Computed properties of K2SnGeTe4 (Fmm2)

This crystal was modelled from Ag2SnGeTe4 (Fmm2) by replacing Ag by Na, then replacing Na by K.

How was it computed?
We optimised the atoms and lattice with plane-wave PBEsol in our DFT code, keeping the symmetry. For comparison we relaxed it with the hybrid HSE06 (our DFT code) and the machine-learned potential MACE-MPA-0.

Computing times, on virtual CPUs of a shared AMD EPYC server
Method | k-points | One run
PBEsol (our DFT code) | 6×6×6 | 1.9 min on 1 CPU
r2SCAN (our DFT code) | 6×6×6 | 94 s on 1 CPU
TPSSh (VASP) | 4×4×4 | not given
HSE06 (our DFT code) | 6×6×6 | 75 s on 12 CPUs
MACE-MPA-0 | n/a | under 1 s on 1 CPU
One run is the wall time to compute the 8-atom cell from scratch, at fixed geometry with those k-points, plus any analysis of its bands, orbitals and charges, which differs between methods.

A machine-learned potential finds that this structure, once disturbed, distorts and gains at least 50 meV per atom. Spin-orbit coupling is left out of the properties listed below, though the crystal holds Te.

Where are the atoms?
The crystal is orthorhombic (Fmm2). Its primitive cell in extended XYZ format, in Å:
8
Lattice="0 5.204 7.694 4.2111 0 7.694 4.2111 5.204 0" pbc="T T T"
Ge 4.211 5.204 3.75
K 2.106 2.602 7.638
K 6.317 7.806 15.332
Sn 4.211 5.204 11.833
Te 4.211 7.456 4.999
Te 4.211 2.952 4.999
Te 6.314 5.204 9.831
Te 2.108 5.204 9.831

What does the calculation predict?
Band gap (eV): PBEsol gives 0.22, HSE06 gives 0.95
Formation energy (eV/atom): PBEsol gives −0.364, HSE06 gives −0.487, MACE-MPA-0 gives −0.457
Volume per atom (Å³): PBEsol gives 42.15, HSE06 gives 43.55, MACE-MPA-0 gives 45.23
Harmonic-mean electron mass (m_e): HSE06 gives 0.338

The PBEsol gap is so narrow that the bands may be crossed or inverted. EV93 in the program VASP disagrees on the harmonic-mean electron mass, giving 0.204 m_e. Local-orbital PBEsol in the program CP2K has no result, as its relaxation didn't settle in 14 steps.

What is known of its stability?
At 0 K, PBEsol finds it unstable against strain.